Relaxed structures: Nb2HfO6

Films of Nb2HfO6 with (001) faces were cut to different thicknesses. Each has the bulk's composition, and bare surfaces. The in-plane lattice was held at the bulk's, and all atoms relaxed.

Nb2HfO6 (P42/mnm), relaxed in PBEsol (VASP):
{"group": "P4_2/mnm", "cell": {"a": 4.895, "c": 8.956}, "sites": [["Hf", "2a", 0, 0, 0], ["Nb", "4e", 0, 0, 0.3467], ["O", "4f", 0.2115, 0.7885, 0.5], ["O", "8j", 0.2105, 0.7895, 0.1703]]}

The (001) surface of Nb2HfO6 (P42/mnm), 4.5 Å film, relaxed in PBEsol (VASP):
9
Lattice="4.8953 0 0 0 4.8953 0 0 0 16.0482" pbc="T T F"
O 1.343 1.343 6.561
O 3.552 3.552 6.561
Nb 0 0 6.754
O 3.844 1.052 8.024
Hf 2.448 2.448 8.024
O 1.052 3.844 8.024
Nb 0 0 9.294
O 1.343 1.343 9.487
O 3.552 3.552 9.487

The (001) surface of Nb2HfO6 (P42/mnm), 9.0 Å film, relaxed in PBEsol (VASP):
18
Lattice="4.8953 0 0 0 4.8953 0 0 0 20.5261" pbc="T T F"
O 1.304 1.304 6.466
O 3.591 3.591 6.466
Nb 0 0 6.973
Hf 2.448 2.448 7.702
O 3.822 1.073 8.2
O 1.073 3.822 8.2
O 1.432 1.432 9.426
O 3.463 3.463 9.426
Nb 0 0 9.605
Nb 2.448 2.448 10.921
O 3.88 1.015 11.1
O 1.015 3.88 11.1
O 1.374 1.374 12.326
O 3.521 3.521 12.326
Hf 0 0 12.824
Nb 2.448 2.448 13.553
O 3.752 1.143 14.06
O 1.143 3.752 14.06

The (001) surface of Nb2HfO6 (P42/mnm), 13.4 Å film, relaxed in PBEsol (VASP):
27
Lattice="4.8953 0 0 0 4.8953 0 0 0 25.0039" pbc="T T F"
O 1.324 1.324 6.425
O 3.572 3.572 6.425
Nb 0 0 6.883
Hf 2.448 2.448 7.65
O 3.814 1.081 8.118
O 1.081 3.814 8.118
Nb 0 0 9.454
O 1.465 1.465 9.537
O 3.431 3.431 9.537
Nb 2.448 2.448 10.909
O 3.887 1.008 10.998
O 1.008 3.887 10.998
Hf 0 0 12.502
O 1.513 1.513 12.502
O 3.382 3.382 12.502
O 3.887 1.008 14.006
O 1.008 3.887 14.006
Nb 2.448 2.448 14.095
Nb 0 0 15.55
O 1.465 1.465 15.467
O 3.431 3.431 15.467
O 3.814 1.081 16.886
O 1.081 3.814 16.886
Hf 2.448 2.448 17.354
Nb 0 0 18.121
O 1.324 1.324 18.579
O 3.572 3.572 18.579

The (001) surface of Nb2HfO6 (P42/mnm), 17.9 Å film, relaxed in PBEsol (VASP):
36
Lattice="4.8953 0 0 0 4.8953 0 0 0 29.4818" pbc="T T F"
O 1.314 1.314 6.485
O 3.581 3.581 6.485
Nb 0 0 6.941
Hf 2.448 2.448 7.748
O 3.829 1.066 8.18
O 1.066 3.829 8.18
O 1.436 1.436 9.47
O 3.459 3.459 9.47
Nb 0 0 9.564
Nb 2.448 2.448 11.022
O 3.881 1.014 11.063
O 1.014 3.881 11.063
O 1.404 1.404 12.372
O 3.492 3.492 12.372
Hf 0 0 12.673
Nb 2.448 2.448 13.776
O 3.83 1.066 14.09
O 1.066 3.83 14.09
O 1.382 1.382 15.392
O 3.513 3.513 15.392
Nb 0 0 15.705
Hf 2.448 2.448 16.809
O 3.851 1.044 17.11
O 1.044 3.851 17.11
O 1.434 1.434 18.419
O 3.462 3.462 18.419
Nb 0 0 18.46
Nb 2.448 2.448 19.918
O 3.884 1.011 20.012
O 1.011 3.884 20.012
O 1.381 1.381 21.302
O 3.514 3.514 21.302
Hf 0 0 21.734
Nb 2.448 2.448 22.541
O 3.762 1.134 22.997
O 1.134 3.762 22.997
